Relaxed structures: Ba2YSbO6

In Ba2YSbO6, one Y atom in 4 was replaced by Ti, La or Lu. All runs used one cell of 40 atoms, in which the atoms and the lattice relaxed.

Ti substituting for Y in Ba2YSbO6 (Fm-3m), 1 in 4, spin-polarized, relaxed in HSE06:
{"group": "R-3m", "cell": {"a": 11.821, "c": 14.422}, "sites": [["Ba", "6c", 0, 0, 0.2445], ["Ba", "18h", 0.0036, 0.5018, 0.7486], ["O", "18h", 0.079, 0.158, 0.4209], ["O", "18h", 0.0854, 0.1708, 0.9166], ["O", "36i", 0.0098, 0.2544, 0.7553], ["Sb", "3b", 0, 0, 0.5], ["Sb", "9d", 0, 0.5, 0.5], ["Ti", "3a", 0, 0, 0], ["Y", "9e", 0, 0.5, 0]]}

Ti substituting for Y in Ba2YSbO6 (Fm-3m), 1 in 4, spin-polarized, relaxed in PBEsol:
{"group": "R-3m", "cell": {"a": 11.799, "c": 14.39}, "sites": [["Ba", "6c", 0, 0, 0.2437], ["Ba", "18h", 0.0036, 0.5018, 0.7485], ["O", "18h", 0.0795, 0.159, 0.4204], ["O", "18h", 0.0847, 0.1694, 0.9176], ["O", "36i", 0.0087, 0.2539, 0.7548], ["Sb", "3b", 0, 0, 0.5], ["Sb", "9d", 0, 0.5, 0.5], ["Ti", "3a", 0, 0, 0], ["Y", "9e", 0, 0.5, 0]]}

Ti substituting for Y in Ba2YSbO6 (Fm-3m), 1 in 4, spin-polarized, relaxed in r2SCAN:
{"group": "R-3m", "cell": {"a": 11.851, "c": 14.453}, "sites": [["Ba", "6c", 0, 0, 0.2443], ["Ba", "18h", 0.0035, 0.5018, 0.7486], ["O", "18h", 0.079, 0.1581, 0.4208], ["O", "18h", 0.0854, 0.1708, 0.9168], ["O", "36i", 0.0096, 0.2543, 0.7553], ["Sb", "3b", 0, 0, 0.5], ["Sb", "9d", 0, 0.5, 0.5], ["Ti", "3a", 0, 0, 0], ["Y", "9e", 0, 0.5, 0]]}

La substituting for Y in Ba2YSbO6 (Fm-3m), 1 in 4, relaxed in HSE06:
{"group": "Pm-3m", "cell": {"a": 8.475}, "sites": [["Ba", "8g", 0.2522, 0.2522, 0.2522], ["La", "1a", 0, 0, 0], ["O", "6e", 0, 0, 0.271], ["O", "6f", 0.265, 0.5, 0.5], ["O", "12h", 0, 0.2367, 0.5], ["Sb", "1b", 0.5, 0.5, 0.5], ["Sb", "3d", 0, 0, 0.5], ["Y", "3c", 0, 0.5, 0.5]]}

La substituting for Y in Ba2YSbO6 (Fm-3m), 1 in 4, relaxed in PBEsol:
{"group": "Pm-3m", "cell": {"a": 8.458}, "sites": [["Ba", "8g", 0.2521, 0.2521, 0.2521], ["La", "1a", 0, 0, 0], ["O", "6e", 0, 0, 0.2693], ["O", "6f", 0.2634, 0.5, 0.5], ["O", "12h", 0, 0.2382, 0.5], ["Sb", "1b", 0.5, 0.5, 0.5], ["Sb", "3d", 0, 0, 0.5], ["Y", "3c", 0, 0.5, 0.5]]}

La substituting for Y in Ba2YSbO6 (Fm-3m), 1 in 4, relaxed in r2SCAN:
{"group": "Pm-3m", "cell": {"a": 8.496}, "sites": [["Ba", "8g", 0.252, 0.252, 0.252], ["La", "1a", 0, 0, 0], ["O", "6e", 0, 0, 0.2709], ["O", "6f", 0.2648, 0.5, 0.5], ["O", "12h", 0, 0.2368, 0.5], ["Sb", "1b", 0.5, 0.5, 0.5], ["Sb", "3d", 0, 0, 0.5], ["Y", "3c", 0, 0.5, 0.5]]}

Lu substituting for Y in Ba2YSbO6 (Fm-3m), 1 in 4, relaxed in HSE06:
{"group": "Pm-3m", "cell": {"a": 8.4}, "sites": [["Ba", "8g", 0.2494, 0.2494, 0.2494], ["Lu", "1a", 0, 0, 0], ["O", "6e", 0, 0, 0.2623], ["O", "6f", 0.2639, 0.5, 0.5], ["O", "12h", 0, 0.2357, 0.5], ["Sb", "1b", 0.5, 0.5, 0.5], ["Sb", "3d", 0, 0, 0.5], ["Y", "3c", 0, 0.5, 0.5]]}

Lu substituting for Y in Ba2YSbO6 (Fm-3m), 1 in 4, relaxed in PBEsol:
{"group": "Pm-3m", "cell": {"a": 8.382}, "sites": [["Ba", "8g", 0.2493, 0.2493, 0.2493], ["Lu", "1a", 0, 0, 0], ["O", "6e", 0, 0, 0.2603], ["O", "6f", 0.2623, 0.5, 0.5], ["O", "12h", 0, 0.2372, 0.5], ["Sb", "1b", 0.5, 0.5, 0.5], ["Sb", "3d", 0, 0, 0.5], ["Y", "3c", 0, 0.5, 0.5]]}

Lu substituting for Y in Ba2YSbO6 (Fm-3m), 1 in 4, relaxed in r2SCAN:
{"group": "Pm-3m", "cell": {"a": 8.417}, "sites": [["Ba", "8g", 0.2493, 0.2493, 0.2493], ["Lu", "1a", 0, 0, 0], ["O", "6e", 0, 0, 0.2615], ["O", "6f", 0.2636, 0.5, 0.5], ["O", "12h", 0, 0.2359, 0.5], ["Sb", "1b", 0.5, 0.5, 0.5], ["Sb", "3d", 0, 0, 0.5], ["Y", "3c", 0, 0.5, 0.5]]}
